Relaxed structures: Mg4CuO5

In Mg4CuO5, every O atom was replaced by S or Se. Each began in the structure of Mg4CuO5, and the atoms and the lattice relaxed within its symmetry.

Mg4CuO5 (Immm), spin-polarized, unstable to distortion according to a learned potential, relaxed in r2SCAN (VASP):
{"group": "Immm", "cell": {"a": 2.971, "b": 4.199, "c": 14.837}, "sites": [["Cu", "2a", 0, 0, 0], ["Mg", "4i", 0, 0, 0.2007], ["Mg", "4i", 0, 0, 0.4009], ["O", "2d", 0, 0.5, 0], ["O", "4j", 0, 0.5, 0.1997], ["O", "4j", 0, 0.5, 0.3977]]}

Mg4CuO5 (Immm), spin-polarized, unstable to distortion according to a learned potential, relaxed in PBEsol (VASP):
{"group": "Immm", "cell": {"a": 2.982, "b": 4.2, "c": 14.87}, "sites": [["Cu", "2a", 0, 0, 0], ["Mg", "4i", 0, 0, 0.2005], ["Mg", "4i", 0, 0, 0.4013], ["O", "2d", 0, 0.5, 0], ["O", "4j", 0, 0.5, 0.1997], ["O", "4j", 0, 0.5, 0.3983]]}

Mg4CuS5 (Immm), unstable to distortion according to a learned potential, relaxed in PBEsol (VASP):
{"group": "Immm", "cell": {"a": 3.617, "b": 5.089, "c": 18.155}, "sites": [["Cu", "2a", 0, 0, 0], ["Mg", "4i", 0, 0, 0.1979], ["Mg", "4i", 0, 0, 0.4015], ["S", "2d", 0, 0.5, 0], ["S", "4j", 0, 0.5, 0.2002], ["S", "4j", 0, 0.5, 0.407]]}

Mg4CuSe5 (Immm), unstable to distortion according to a learned potential, relaxed in PBEsol (VASP):
{"group": "Immm", "cell": {"a": 3.795, "b": 5.354, "c": 19.141}, "sites": [["Cu", "2a", 0, 0, 0], ["Mg", "4i", 0, 0, 0.1974], ["Mg", "4i", 0, 0, 0.4011], ["Se", "2d", 0, 0.5, 0], ["Se", "4j", 0, 0.5, 0.2004], ["Se", "4j", 0, 0.5, 0.4076]]}
